Computed properties of GeSi3C6 (R3m)

The starting structure is that of C (Fd-3m), with 1/10 of the C replaced by Ge and 3/10 of the C replaced by Si in one ordered arrangement.

rev-vdW-DF2: plane-wave DFT (VASP), gave the structure

Computing times, on virtual CPUs of a shared server
Method | k-points | One run
rev-vdW-DF2 (VASP) | 14×14×14 | 5.8 min on 2 CPUs
r2SCAN (VASP) | 14×14×14 | 4.8 min on 6 CPUs
One run is the wall time to compute the 10-atom cell from scratch, at fixed geometry with those k-points, plus any analysis of its bands, orbitals and charges, which differs between methods.

A machine-learned potential finds that this structure, once disturbed, distorts and gains at least 51 meV per atom. The density of states is a broadened average over interpolated bands, and can be 20% or more from the value at the Fermi level itself. The formation energy's elemental references include diamond-cubic C.

The crystal is trigonal (R3m). Its primitive cell in POSCAR format:
GeSi3C6
1.0
-1.4081 2.4389 0
1.4081 2.4389 0
-1.4081 -0.813 -14.7991
C Si Ge
6 3 1
Direct
0.5803 0.8394 0.2591
0.2362 0.5276 0.2914
0.8378 0.3244 0.4865
0.8042 0.3916 0.5874
0.4585 0.0831 0.6246
0.4245 0.1509 0.7264
0.0191 0.9618 0.9427
0.6253 0.7494 0.1241
0.0728 0.8543 0.7815
0.1913 0.6175 0.4262

Method | Formation energy (eV/atom) | Volume per atom (Å³) | Density of states at E_F (states/eV per atom)
rev-vdW-DF2 | 0.677 | 10.16 | 0.17

It has no band gap in rev-vdW-DF2, and the states at the Fermi level are mainly Si p, C p and Si s.

In rev-vdW-DF2 it is unstable against its elements.